Relaxed structures: Ba3NiO4

In Ba3NiO4, one O atom in 16 (next to 6 Ba) was replaced by P, Cl or Se. All runs used one cell of 32 atoms, in which the atoms and the lattice relaxed.

P substituting for O (next to 6 Ba) in Ba3NiO4 (R-3c), 1 in 16, spin-polarized, relaxed in r2SCAN:
{"group": "R-3", "cell": {"a": 8.046, "c": 33.126}, "sites": [["Ba", "18f", 0.0015, 0.595, 0.1263], ["Ba", "18f", 0.0264, 0.4118, 0.3774], ["Ni", "6c", 0, 0, 0.1203], ["Ni", "6c", 0, 0, 0.3736], ["O", "3b", 0, 0, 0.5], ["O", "6c", 0, 0, 0.2463], ["O", "18f", 0.0019, 0.773, 0.8744], ["O", "18f", 0.004, 0.7751, 0.377], ["P", "3a", 0, 0, 0]]}

P substituting for O (next to 6 Ba) in Ba3NiO4 (R-3c), 1 in 16, spin-polarized, relaxed in PBEsol:
{"group": "R-3", "cell": {"a": 7.877, "c": 33.141}, "sites": [["Ba", "18f", 0.0011, 0.4078, 0.1263], ["Ba", "18f", 0.024, 0.6123, 0.3776], ["Ni", "6c", 0, 0, 0.1253], ["Ni", "6c", 0, 0, 0.3748], ["O", "3b", 0, 0, 0.5], ["O", "6c", 0, 0, 0.2469], ["O", "18f", 0.0004, 0.7702, 0.6245], ["O", "18f", 0.0007, 0.2319, 0.874], ["P", "3a", 0, 0, 0]]}

P substituting for O (next to 6 Ba) in Ba3NiO4 (R-3c), 1 in 16, spin-polarized, relaxed in r2SCAN+rVV10:
{"group": "R-3", "cell": {"a": 8.007, "c": 32.846}, "sites": [["Ba", "18f", 0.0015, 0.5943, 0.1263], ["Ba", "18f", 0.027, 0.4128, 0.3772], ["Ni", "6c", 0, 0, 0.1201], ["Ni", "6c", 0, 0, 0.3737], ["O", "3b", 0, 0, 0.5], ["O", "6c", 0, 0, 0.2459], ["O", "18f", 0.002, 0.7724, 0.8746], ["O", "18f", 0.0024, 0.7733, 0.3767], ["P", "3a", 0, 0, 0]]}

Cl substituting for O (next to 6 Ba) in Ba3NiO4 (R-3c), 1 in 16, spin-polarized, relaxed in r2SCAN:
{"group": "R-3", "cell": {"a": 7.944, "c": 33.37}, "sites": [["Ba", "18f", 0.0023, 0.5963, 0.1265], ["Ba", "18f", 0.0269, 0.4106, 0.3777], ["Cl", "3a", 0, 0, 0], ["Ni", "6c", 0, 0, 0.1217], ["Ni", "6c", 0, 0, 0.3719], ["O", "3b", 0, 0, 0.5], ["O", "6c", 0, 0, 0.2482], ["O", "18f", 0.0019, 0.768, 0.8742], ["O", "18f", 0.0042, 0.2367, 0.6251]]}

Cl substituting for O (next to 6 Ba) in Ba3NiO4 (R-3c), 1 in 16, spin-polarized, relaxed in PBEsol:
{"group": "R-3", "cell": {"a": 7.845, "c": 33.043}, "sites": [["Ba", "18f", 0.0025, 0.4061, 0.1264], ["Ba", "18f", 0.026, 0.6141, 0.3777], ["Cl", "3a", 0, 0, 0], ["Ni", "6c", 0, 0, 0.1247], ["Ni", "6c", 0, 0, 0.3739], ["O", "3b", 0, 0, 0.5], ["O", "6c", 0, 0, 0.2488], ["O", "18f", 0.0008, 0.2349, 0.8747], ["O", "18f", 0.0038, 0.7668, 0.6256]]}

Cl substituting for O (next to 6 Ba) in Ba3NiO4 (R-3c), 1 in 16, spin-polarized, relaxed in r2SCAN+rVV10:
{"group": "R-3", "cell": {"a": 7.913, "c": 33.071}, "sites": [["Ba", "18f", 0.0026, 0.407, 0.1263], ["Ba", "18f", 0.0272, 0.6158, 0.3774], ["Cl", "3a", 0, 0, 0], ["Ni", "6c", 0, 0, 0.1215], ["Ni", "6c", 0, 0, 0.3723], ["O", "3b", 0, 0, 0.5], ["O", "6c", 0, 0, 0.2478], ["O", "18f", 0.0021, 0.2339, 0.8743], ["O", "18f", 0.005, 0.7669, 0.6251]]}

Se substituting for O (next to 6 Ba) in Ba3NiO4 (R-3c), 1 in 16, spin-polarized, relaxed in r2SCAN:
{"group": "R-3", "cell": {"a": 8.03, "c": 33.461}, "sites": [["Ba", "18f", 0.0014, 0.4063, 0.1268], ["Ba", "18f", 0.0263, 0.6147, 0.3785], ["Ni", "6c", 0, 0, 0.1216], ["Ni", "6c", 0, 0, 0.3738], ["O", "3b", 0, 0, 0.5], ["O", "6c", 0, 0, 0.2463], ["O", "18f", 0.0023, 0.2306, 0.8739], ["O", "18f", 0.0031, 0.2288, 0.3774], ["Se", "3a", 0, 0, 0]]}

Se substituting for O (next to 6 Ba) in Ba3NiO4 (R-3c), 1 in 16, spin-polarized, relaxed in PBEsol:
{"group": "R-3", "cell": {"a": 7.92, "c": 33.098}, "sites": [["Ba", "18f", 0.0017, 0.5949, 0.1264], ["Ba", "18f", 0.0267, 0.4122, 0.378], ["Ni", "6c", 0, 0, 0.1252], ["Ni", "6c", 0, 0, 0.3755], ["O", "3b", 0, 0, 0.5], ["O", "6c", 0, 0, 0.2465], ["O", "18f", 0.0009, 0.77, 0.8742], ["O", "18f", 0.0023, 0.7719, 0.3762], ["Se", "3a", 0, 0, 0]]}

Se substituting for O (next to 6 Ba) in Ba3NiO4 (R-3c), 1 in 16, spin-polarized, relaxed in r2SCAN+rVV10:
{"group": "R-3", "cell": {"a": 7.994, "c": 33.142}, "sites": [["Ba", "18f", 0.0015, 0.4068, 0.1268], ["Ba", "18f", 0.0271, 0.6145, 0.3782], ["Ni", "6c", 0, 0, 0.1214], ["Ni", "6c", 0, 0, 0.3736], ["O", "3b", 0, 0, 0.5], ["O", "6c", 0, 0, 0.246], ["O", "18f", 0.0015, 0.2288, 0.3769], ["O", "18f", 0.0024, 0.2314, 0.8741], ["Se", "3a", 0, 0, 0]]}
